Relaxed structures: AgAlOSe

In AgAlOSe, a fraction x of the Al atoms was replaced by Ga. Every composition used one cell of 16 atoms with 4 of these sites, and the atoms and the lattice relaxed.

AgAlOSe (R3m), relaxed in PBE+D3(BJ) (Quantum ESPRESSO):
{"group": "R3m", "cell": {"a": 2.955, "c": 26.488}, "sites": [["Ag", "3a", 0, 0, 0.0066], ["Al", "3a", 0, 0, 0.4806], ["O", "3a", 0, 0, 0.7886], ["Se", "3a", 0, 0, 0.2241]]}

Ag2AlGaO2Se2 (Pm), relaxed in PBE+D3(BJ) (Quantum ESPRESSO):
{"group": "Pm", "cell": {"a": 5.093, "b": 3.069, "c": 8.777, "beta": 100.54}, "sites": [["Ag", "1a", 0.0116, 0, 0.0131], ["Ag", "1b", 0.5123, 0.5, 0.0211], ["Al", "1a", 0.4707, 0, 0.4333], ["Ga", "1b", 0.9774, 0.5, 0.4535], ["O", "1a", 0.7785, 0, 0.3587], ["O", "1b", 0.2961, 0.5, 0.3601], ["Se", "1a", 0.2389, 0, 0.6785], ["Se", "1b", 0.7145, 0.5, 0.6818]]}

AgGaOSe (R3m), relaxed in PBE+D3(BJ) (Quantum ESPRESSO):
{"group": "R3m", "cell": {"a": 3.055, "c": 25.052}, "sites": [["Ag", "3a", 0, 0, 0.0049], ["Ga", "3a", 0, 0, 0.4818], ["O", "3a", 0, 0, 0.7838], ["Se", "3a", 0, 0, 0.2296]]}
